Relaxed structures: NbWSe2Te2

The amount of Ta in NbWSe2Te2 was varied, by putting it in place of one W atom in cells of 54 and 24 atoms. In each cell the atoms and the lattice relaxed.

Ta substituting for W in NbWSe2Te2 (P-6m2), 11.1% Ta, relaxed in rev-vdW-DF2 (VASP):
{"group": "P-6m2", "cell": {"a": 10.506, "c": 13.285}, "sites": [["Nb", "3j", 0.2223, 0.1112, 0], ["Nb", "3j", 0.2226, 0.4452, 0], ["Nb", "3j", 0.5553, 0.1106, 0], ["Se", "2g", 0, 0, 0.1249], ["Se", "2h", "1/3", "2/3", 0.1255], ["Se", "2i", "2/3", "1/3", 0.1246], ["Se", "12o", 0.0002, 0.3333, 0.1249], ["Ta", "1b", 0, 0, 0.5], ["Te", "6n", 0.222, 0.444, 0.3622], ["Te", "6n", 0.2257, 0.1128, 0.3604], ["Te", "6n", 0.5558, 0.1116, 0.3609], ["W", "1d", "1/3", "2/3", 0.5], ["W", "1f", "2/3", "1/3", 0.5], ["W", "6m", 0.3358, 0.0011, 0.5]]}

Ta substituting for W in NbWSe2Te2 (P-6m2), 25% Ta, relaxed in rev-vdW-DF2 (VASP):
{"group": "P-6m2", "cell": {"a": 7.003, "c": 13.396}, "sites": [["Nb", "1c", "1/3", "2/3", 0], ["Nb", "3j", 0.3371, 0.1686, 0], ["Se", "2g", 0, 0, 0.1228], ["Se", "6n", 0.0009, 0.5005, 0.1245], ["Ta", "1b", 0, 0, 0.5], ["Te", "2h", "1/3", "2/3", 0.3732], ["Te", "6n", 0.3346, 0.1673, 0.3569], ["W", "3k", 0.5143, 0.0286, 0.5]]}
